Relaxed structures: Y2ScN3

The amount of Cd in Y2ScN3 was varied, by putting it in place of one Sc atom in cells of 36 and 24 atoms. In each cell the atoms and the lattice relaxed.

Y2ScN3 (Cmc21), relaxed in PBEsol:
{"group": "Cmc2_1", "cell": {"a": 11.665, "b": 6.682, "c": 4.799}, "sites": [["N", "4a", 0, 0.3488, 0.4036], ["N", "8b", 0.1588, 0.175, 0.9253], ["Sc", "4a", 0, 0.3396, 0.9461], ["Y", "8b", 0.163, 0.1713, 0.4359]]}

Cd substituting for Sc in Y2ScN3 (Cmc21), 16.7% Cd, relaxed in r2SCAN:
36
Lattice="0 -6.7535 -4.8066 -5.923 3.3769 -4.8068 5.923 3.3769 -4.8068" pbc="T T T"
Y -1.925 -1.16 -12.359
Y 1.925 -1.16 -12.359
Sc 0 2.303 -12.429
Y -3.97 -2.233 -9.959
Y 3.97 -2.233 -9.959
N -1.881 -1.183 -9.97
N 1.881 -1.183 -9.97
Y -1.905 1.156 -9.952
Y 1.905 1.156 -9.952
Sc 0 4.451 -9.961
Sc 0 -2.302 -9.946
N 0 2.345 -9.879
N 0 -2.374 -7.76
N -4.046 -2.185 -7.556
N 4.046 -2.185 -7.556
N -1.889 1.173 -7.552
N 1.889 1.173 -7.552
Y -4.015 2.2 -7.582
Y 4.015 2.2 -7.582
N 0 4.406 -7.559
Sc 0 -4.455 -7.493
Y -1.915 -1.173 -7.524
Y 1.915 -1.173 -7.524
Sc 0 2.295 -7.548
Cd 0 -2.264 -5.157
Y -1.938 1.185 -5.152
Y 1.938 1.185 -5.152
N 0 2.349 -5.228
N 0 -4.515 -5.142
N -2.012 -1.103 -5.147
N 2.012 -1.103 -5.147
N -4.033 2.202 -5.139
N 4.033 2.202 -5.139
N -1.868 1.19 -2.743
N 1.868 1.19 -2.743
N 0 -2.374 -2.532

Cd substituting for Sc in Y2ScN3 (Cmc21), 16.7% Cd, relaxed in PBEsol:
36
Lattice="0 -6.7023 -4.7687 -5.8855 3.3514 -4.7692 5.8855 3.3514 -4.7692" pbc="T T T"
Y -1.915 -1.151 -12.263
Y 1.915 -1.151 -12.263
Sc 0 2.287 -12.329
Sc 0 -2.282 -9.875
Y -3.942 -2.214 -9.88
Y 3.942 -2.214 -9.88
N -1.871 -1.173 -9.893
N 1.871 -1.173 -9.893
Y -1.893 1.146 -9.874
Y 1.893 1.146 -9.874
Sc 0 4.42 -9.876
N 0 2.324 -9.799
N 0 -2.354 -7.715
N -4.018 -2.167 -7.497
N 4.018 -2.167 -7.497
Y -1.9 -1.167 -7.464
Y 1.9 -1.167 -7.464
N -1.88 1.161 -7.493
N 1.88 1.161 -7.493
Y -3.992 2.181 -7.523
Y 3.992 2.181 -7.523
Sc 0 2.275 -7.489
N 0 4.376 -7.502
Sc 0 -4.42 -7.432
N 0 2.329 -5.195
N 0 -4.479 -5.102
Cd 0 -2.244 -5.115
N -2 -1.095 -5.106
N 2 -1.095 -5.106
Y -1.926 1.178 -5.112
Y 1.926 1.178 -5.112
N -4.004 2.187 -5.098
N 4.004 2.187 -5.098
N -1.856 1.18 -2.722
N 1.856 1.18 -2.722
N 0 -2.354 -2.497

Cd substituting for Sc in Y2ScN3 (Cmc21), 25% Cd, spin-polarized, relaxed in r2SCAN:
24
Lattice="0 -6.7665 0.0014 -5.9395 3.3833 -0.0007 0 0.0021 -9.6013" pbc="T T T"
N 0 -2.375 -7.727
N -1.883 -5.578 -7.553
N -4.056 -2.194 -7.554
Sc 0 -4.475 -7.514
Y -1.926 -1.168 -7.526
Y -4.013 2.215 -7.527
N 0 -4.495 -5.161
Y -1.941 -5.591 -5.139
N -3.945 -4.492 -5.143
Cd 0 -2.267 -5.138
Y -3.999 -2.207 -5.139
N -1.994 -1.109 -5.143
Y -1.927 -1.169 -2.756
Y -4.012 2.215 -2.757
N -1.884 -5.579 -2.732
Sc 0 -4.479 -2.74
N -4.056 -2.196 -2.733
N 0 -2.376 -2.568
N 0 -4.435 -0.363
Y -1.938 -5.609 -0.339
Sc 0 -2.312 -0.341
Y -4.001 -2.226 -0.339
N -1.901 -1.181 -0.343
N -4.039 2.202 -0.344

Cd substituting for Sc in Y2ScN3 (Cmc21), 25% Cd, spin-polarized, relaxed in PBEsol:
24
Lattice="0 -6.7104 0.0027 -5.9055 3.3552 -0.0013 0 0.0039 -9.5307" pbc="T T T"
N 0 -2.348 -7.699
N -1.875 -5.53 -7.496
Sc 0 -4.425 -7.453
N -4.031 -2.175 -7.498
Y -1.903 -1.167 -7.468
Y -4.002 2.188 -7.469
Y -1.928 -5.541 -5.098
N -3.919 -4.45 -5.104
N 0 -4.461 -5.14
Y -3.978 -2.186 -5.099
Cd 0 -2.246 -5.094
N -1.986 -1.095 -5.105
N -1.875 -5.532 -2.711
Sc 0 -4.432 -2.705
N -4.03 -2.177 -2.712
Y -1.906 -1.167 -2.735
Y -4 2.188 -2.737
N 0 -2.35 -2.526
N 0 -4.412 -0.372
Y -1.93 -5.563 -0.332
Sc 0 -2.292 -0.339
Y -3.975 -2.207 -0.333
N -1.9 -1.165 -0.341
N -4.005 2.19 -0.343
